Relaxed structures: Y2Sc2InN5

In Y2Sc2InN5, every In atom was replaced by Al or Ga. Each began in the structure of Y2Sc2InN5, and the atoms and the lattice relaxed within its symmetry.

Y2Sc2InN5 (Immm), relaxed in HSE06:
{"group": "Immm", "cell": {"a": 3.312, "b": 4.693, "c": 16.573}, "sites": [["In", "2a", 0, 0, 0], ["N", "2d", 0, 0.5, 0], ["N", "4j", 0, 0.5, 0.206], ["N", "4j", 0, 0.5, 0.3947], ["Sc", "4i", 0, 0, 0.2021], ["Y", "4i", 0, 0, 0.398]]}

Y2Sc2InN5 (Immm), relaxed in r2SCAN+rVV10:
{"group": "Immm", "cell": {"a": 3.315, "b": 4.696, "c": 16.585}, "sites": [["In", "2a", 0, 0, 0], ["N", "2d", 0, 0.5, 0], ["N", "4j", 0, 0.5, 0.206], ["N", "4j", 0, 0.5, 0.3944], ["Sc", "4i", 0, 0, 0.2021], ["Y", "4i", 0, 0, 0.398]]}

Y2Sc2AlN5 (Immm), unstable to distortion according to a learned potential, relaxed in PBEsol:
{"group": "Immm", "cell": {"a": 3.225, "b": 4.632, "c": 16.145}, "sites": [["Al", "2a", 0, 0, 0], ["N", "2d", 0, 0.5, 0], ["N", "4j", 0, 0.5, 0.2081], ["N", "4j", 0, 0.5, 0.4071], ["Sc", "4i", 0, 0, 0.1998], ["Y", "4i", 0, 0, 0.4002]]}

Y2Sc2AlN5 (Immm), unstable to distortion according to a learned potential, relaxed in r2SCAN:
{"group": "Immm", "cell": {"a": 3.24, "b": 4.664, "c": 16.243}, "sites": [["Al", "2a", 0, 0, 0], ["N", "2d", 0, 0.5, 0], ["N", "4j", 0, 0.5, 0.2084], ["N", "4j", 0, 0.5, 0.4079], ["Sc", "4i", 0, 0, 0.1999], ["Y", "4i", 0, 0, 0.4005]]}

Y2Sc2AlN5 (Immm), unstable to distortion according to a learned potential, relaxed in r2SCAN+rVV10:
{"group": "Immm", "cell": {"a": 3.235, "b": 4.653, "c": 16.21}, "sites": [["Al", "2a", 0, 0, 0], ["N", "2d", 0, 0.5, 0], ["N", "4j", 0, 0.5, 0.2083], ["N", "4j", 0, 0.5, 0.4078], ["Sc", "4i", 0, 0, 0.1998], ["Y", "4i", 0, 0, 0.4004]]}

Y2Sc2GaN5 (Immm), unstable to distortion according to a learned potential, relaxed in PBEsol:
{"group": "Immm", "cell": {"a": 3.254, "b": 4.643, "c": 16.224}, "sites": [["Ga", "2a", 0, 0, 0], ["N", "2d", 0, 0.5, 0], ["N", "4j", 0, 0.5, 0.2073], ["N", "4j", 0, 0.5, 0.4022], ["Sc", "4i", 0, 0, 0.2007], ["Y", "4i", 0, 0, 0.4001]]}

Y2Sc2GaN5 (Immm), unstable to distortion according to a learned potential, relaxed in r2SCAN:
{"group": "Immm", "cell": {"a": 3.271, "b": 4.676, "c": 16.321}, "sites": [["Ga", "2a", 0, 0, 0], ["N", "2d", 0, 0.5, 0], ["N", "4j", 0, 0.5, 0.2076], ["N", "4j", 0, 0.5, 0.4032], ["Sc", "4i", 0, 0, 0.2008], ["Y", "4i", 0, 0, 0.4004]]}

Y2Sc2GaN5 (Immm), unstable to distortion according to a learned potential, relaxed in r2SCAN+rVV10:
{"group": "Immm", "cell": {"a": 3.264, "b": 4.665, "c": 16.282}, "sites": [["Ga", "2a", 0, 0, 0], ["N", "2d", 0, 0.5, 0], ["N", "4j", 0, 0.5, 0.2076], ["N", "4j", 0, 0.5, 0.4032], ["Sc", "4i", 0, 0, 0.2006], ["Y", "4i", 0, 0, 0.4004]]}

Y2Sc2GaN5 (Immm), held on the lattice of Y2Sc2InN5, relaxed in HSE06:
{"group": "Immm", "cell": {"a": 3.312, "b": 4.693, "c": 16.573}, "sites": [["Ga", "2a", 0, 0, 0], ["N", "2d", 0, 0.5, 0], ["N", "4j", 0, 0.5, 0.2074], ["N", "4j", 0, 0.5, 0.4029], ["Sc", "4i", 0, 0, 0.2017], ["Y", "4i", 0, 0, 0.401]]}

Y2Sc2GaN5 (Immm), held on the lattice of Y2Sc2InN5, relaxed in PBEsol:
{"group": "Immm", "cell": {"a": 3.304, "b": 4.673, "c": 16.524}, "sites": [["Ga", "2a", 0, 0, 0], ["N", "2d", 0, 0.5, 0], ["N", "4j", 0, 0.5, 0.207], ["N", "4j", 0, 0.5, 0.4014], ["Sc", "4i", 0, 0, 0.2016], ["Y", "4i", 0, 0, 0.4005]]}

Y2Sc2GaN5 (Immm), held on the lattice of Y2Sc2InN5, relaxed in r2SCAN:
{"group": "Immm", "cell": {"a": 3.322, "b": 4.707, "c": 16.625}, "sites": [["Ga", "2a", 0, 0, 0], ["N", "2d", 0, 0.5, 0], ["N", "4j", 0, 0.5, 0.2074], ["N", "4j", 0, 0.5, 0.4025], ["Sc", "4i", 0, 0, 0.2018], ["Y", "4i", 0, 0, 0.4009]]}

Y2Sc2GaN5 (Immm), held on the lattice of Y2Sc2InN5, relaxed in r2SCAN+rVV10:
{"group": "Immm", "cell": {"a": 3.315, "b": 4.696, "c": 16.585}, "sites": [["Ga", "2a", 0, 0, 0], ["N", "2d", 0, 0.5, 0], ["N", "4j", 0, 0.5, 0.2074], ["N", "4j", 0, 0.5, 0.4025], ["Sc", "4i", 0, 0, 0.2016], ["Y", "4i", 0, 0, 0.4008]]}
